Relaxed structures: InAl5N6

The amount of Mg in InAl5N6 was varied, by putting it in place of one Al atom (site 5 of 5) in cells of 36 and 12 atoms. In each cell the atoms and the lattice relaxed.

Mg substituting for Al (site 5 of 5) in InAl5N6 (P3m1), 6.67% Mg, spin-polarized, relaxed in PBEsol (VASP):
{"group": "P31m", "cell": {"a": 5.481, "c": 15.7}, "sites": [["Al", "1a", 0, 0, 0.8266], ["Al", "2b", "1/3", "2/3", 0.3457], ["Al", "2b", "1/3", "2/3", 0.8265], ["Al", "3c", 0, 0.3324, 0.6669], ["Al", "3c", 0, 0.6671, 0.9859], ["Al", "3c", 0, 0.6678, 0.5074], ["In", "3c", 0, 0.3349, 0.1714], ["Mg", "1a", 0, 0, 0.3462], ["N", "1a", 0, 0, 0.4757], ["N", "1a", 0, 0, 0.948], ["N", "2b", "1/3", "2/3", 0.4673], ["N", "2b", "1/3", "2/3", 0.9483], ["N", "3c", 0, 0.333, 0.7886], ["N", "3c", 0, 0.3569, 0.3041], ["N", "3c", 0, 0.6645, 0.6293], ["N", "3c", 0, 0.6688, 0.1057]]}
